Trigonal Si8GeC5Sn2 from first principles

This crystal was derived from Si4Ge3Sn (P3m1; itself made from Ge by substitution) by replacing 83.3% of the Ge by C in an ordered pattern.

PBE: plane-wave DFT, gave the structure
MACE-MPA-0: machine-learned potential, relaxed for itself

Computing times, on virtual CPUs of a shared Intel Xeon (Granite Rapids) server
Method | k-points | One run
PBE | 10×10×1 | 60 s on 1 CPU
r2SCAN | 10×10×1 | 55 s on 1 CPU
MACE-MPA-0 | n/a | under 1 s on 1 CPU
One run is the wall time to compute the 16-atom cell from scratch, at fixed geometry with those k-points, plus any analysis of its bands, orbitals and charges, which differs between methods.

An atom moved by 1.2 Å as the cell relaxed, so its bonds may not be those that it was built with. The cell's proportions changed by 40% as it relaxed. Its cell repeats the parent's along one axis only, so it is a superlattice, whose gap and energy can be far from those of a well-mixed alloy. A machine-learned potential finds that this structure, once disturbed, distorts and gains at least 187 meV per atom. The density of states is a broadened average over interpolated bands, and can be 20% or more from the value at the Fermi level itself. The formation energy's elemental references include diamond-cubic C.

Property | PBE | MACE-MPA-0
Formation energy (eV/atom) | 0.580 | 0.551
Volume per atom (Å³) | 15.36 | 14.81
Density of states within 0.4 eV of E_F (states/eV per atom) | 0.25 | n/a

It has no band gap in PBE.

At 0 K, MACE-MPA-0 finds it unstable, with imaginary vibration at the zone centre (down to 26i cm⁻¹). In PBE it is unstable against its elements.

data_Si8GeC5Sn2
_symmetry_space_group_name_H-M 'P3m1'
_symmetry_Int_Tables_number 156
_cell_length_a 3.131
_cell_length_b 3.131
_cell_length_c 28.959
_cell_angle_alpha 90
_cell_angle_beta 90
_cell_angle_gamma 120
loop_
_atom_site_label
_atom_site_fract_x
_atom_site_fract_y
_atom_site_fract_z
Si1 0 0 0.0357
Si2 0 0 0.5275
Si3 0.3333 0.6667 0.3769
Si4 0.3333 0.6667 0.8601
Si5 0.6667 0.3333 0.1679
Si6 0.6667 0.3333 0.6608
Si7 0.6667 0.3333 0.0838
Si8 0.6667 0.3333 0.5754
C1 0 0 0.1842
C2 0 0 0.6759
C3 0 0 0.4619
C4 0 0 0.9724
C5 0.3333 0.6667 0.444
Ge1 0.3333 0.6667 0.9453
Sn1 0 0 0.2671
Sn2 0 0 0.761